Cubic Li8Te3O from first principles

Li8Te3O was modelled from Li2O (Fm-3m) by replacing 75% of the O by S in an ordered pattern, then replacing S by Te.

The geometry is from PBE (VASP, 520 eV cutoff) under symmetry constraints. Single-point runs followed with the hybrid HSE06@PBE (GPAW). Values from the machine-learned potential MACE-MPA-0 follow a separate relaxation.

A machine-learned potential finds that this structure, once disturbed, distorts and gains at least 63 meV per atom. The HSE06@PBE k-mesh misses a band edge, which was reached by a step of 0.25 eV along the PBE bands. Spin-orbit coupling is left out of the properties listed below, though the crystal holds Te.

The crystal is cubic (Pm-3m). Its primitive cell in POSCAR format:
Li8Te3O
1.0
0 -6.0792 0
0 0 6.0792
-6.0792 0 0
Li Te O
8 3 1
Direct
0.28 0.72 0.22
0.28 0.28 0.78
0.72 0.72 0.78
0.72 0.28 0.22
0.72 0.28 0.78
0.72 0.72 0.22
0.28 0.28 0.22
0.28 0.72 0.78
0 0 0
0 0.5 0.5
0.5 0 0.5
0.5 0.5 0

Property | Method and value
Band gap (eV) | PBE gives 1.53, HSE06@PBE gives 2.23
Formation energy (eV/atom) | PBE gives −1.083, MACE-MPA-0 gives −1.103
Volume per atom (Å³) | PBE gives 18.72, MACE-MPA-0 gives 19.08
Harmonic-mean electron mass (m_e) | PBE gives 0.390
Harmonic-mean hole mass (m_e) | PBE gives 0.63
Mean electronic permittivity | PBE gives 4.99

In PBE the gap is indirect; the valence edge is mainly Te p.

At 0 K, PBE finds it unstable, with imaginary vibration at the zone centre (down to 140i cm⁻¹).

Computing times, on virtual CPUs of a shared Intel Xeon (Granite Rapids) server
Method | k-points | One run
PBE (VASP) | 5×5×5 | not given
r2SCAN (our DFT code) | 5×5×5 | 57 s on 1 CPU
HSE06@PBE (GPAW) | 3×3×3 | not given
MACE-MPA-0 | n/a | under 1 s on 1 CPU
One run is the wall time to compute the 12-atom cell from scratch, at fixed geometry with those k-points, plus any analysis of its bands, orbitals and charges, which differs between methods.